Relaxed structures: Sc4AlInN6

In Sc4AlInN6, every In atom was replaced by Ga or Y. Each began in the structure of Sc4AlInN6, and the atoms and the lattice relaxed within its symmetry.

Sc4AlGaN6 (C2/m), held on the lattice of Sc4AlInN6, relaxed in PBE:
{"group": "C2/m", "cell": {"a": 16.311, "b": 3.185, "c": 5.521, "beta": 109.51}, "sites": [["Al", "2a", 0, 0, 0], ["Ga", "2d", 0, 0.5, 0.5], ["N", "4i", 0.077, 0.5, 0.2377], ["N", "4i", 0.0779, 0, 0.7527], ["N", "4i", 0.2491, 0.5, 0.7475], ["Sc", "4i", 0.1628, 0, 0.4964], ["Sc", "4i", 0.1634, 0.5, 0.9975]]}
